Relaxed structures: MnNiP

Biaxial strain was applied to MnNiP in the (0001) plane. Positive strain is tensile. Indices refer to the conventional cell of the ordered crystal (P-62m). The atoms and the rest of the lattice relaxed, so that the only stress is the imposed one.

MnNiP (P-62m), -1.2% biaxial strain in the (0001) plane, spin-polarized, relaxed in LDA (VASP):
{"group": "P-62m", "cell": {"a": 5.653, "c": 3.415}, "sites": [["Mn", "3f", 0, 0.5975, 0], ["Ni", "3g", 0, 0.2551, 0.5], ["P", "1a", 0, 0, 0], ["P", "2d", "1/3", "2/3", 0.5]]}

MnNiP (P-62m), -3.6% biaxial strain in the (0001) plane, spin-polarized, relaxed in LDA (VASP):
{"group": "P-62m", "cell": {"a": 5.516, "c": 3.477}, "sites": [["Mn", "3f", 0, 0.5866, 0], ["Ni", "3g", 0, 0.2526, 0.5], ["P", "1a", 0, 0, 0], ["P", "2d", "1/3", "2/3", 0.5]]}

MnNiP (P-62m), -3.6% biaxial strain in the (0001) plane, other dimensions held, spin-polarized, relaxed in LDA (VASP):
{"group": "P-62m", "cell": {"a": 5.516, "c": 3.372}, "sites": [["Mn", "3f", 0, 0.5873, 0], ["Ni", "3g", 0, 0.2531, 0.5], ["P", "1a", 0, 0, 0], ["P", "2d", "1/3", "2/3", 0.5]]}
